Relaxed structures: Pd8In2Se

The amount of Sn in Pd8In2Se was varied, by putting it in place of one In atom in cells of 44 and 22 atoms. In each cell the atoms and the lattice relaxed.

Sn substituting for In in Pd8In2Se (P4/mmm), 12.5% Sn, relaxed in LDA (VASP):
{"group": "I4mm", "cell": {"a": 7.935, "c": 21.722}, "sites": [["In", "2a", 0, 0, 0.1614], ["In", "2a", 0, 0, 0.3383], ["In", "2a", 0, 0, 0.8393], ["In", "4b", 0, 0.5, 0.1614], ["In", "4b", 0, 0.5, 0.3388], ["Pd", "8c", 0.2497, 0.2497, 0.8398], ["Pd", "8c", 0.2498, 0.2498, 0.66], ["Pd", "8d", 0, 0.2492, 0.5703], ["Pd", "8d", 0, 0.2495, 0.4296], ["Pd", "8d", 0, 0.2496, 0.7498], ["Pd", "8d", 0, 0.2503, 0.2499], ["Pd", "8d", 0, 0.2503, 0.93], ["Pd", "8d", 0, 0.2504, 0.0702], ["Se", "8c", 0.2499, 0.2499, 0.4999], ["Sn", "2a", 0, 0, 0.6623]]}

Sn substituting for In in Pd8In2Se (P4/mmm), 25% Sn, relaxed in LDA (VASP):
{"group": "I4mm", "cell": {"a": 5.622, "c": 21.653}, "sites": [["In", "2a", 0, 0, 0.0893], ["In", "2a", 0, 0, 0.5894], ["In", "2a", 0, 0, 0.9112], ["Pd", "4b", 0, 0.5, 0.0895], ["Pd", "4b", 0, 0.5, 0.41], ["Pd", "8c", 0.2496, 0.2496, 0.3203], ["Pd", "8c", 0.2498, 0.2498, 0.4998], ["Pd", "8c", 0.2499, 0.2499, 0.6798], ["Se", "4b", 0, 0.5, 0.2498], ["Sn", "2a", 0, 0, 0.412]]}
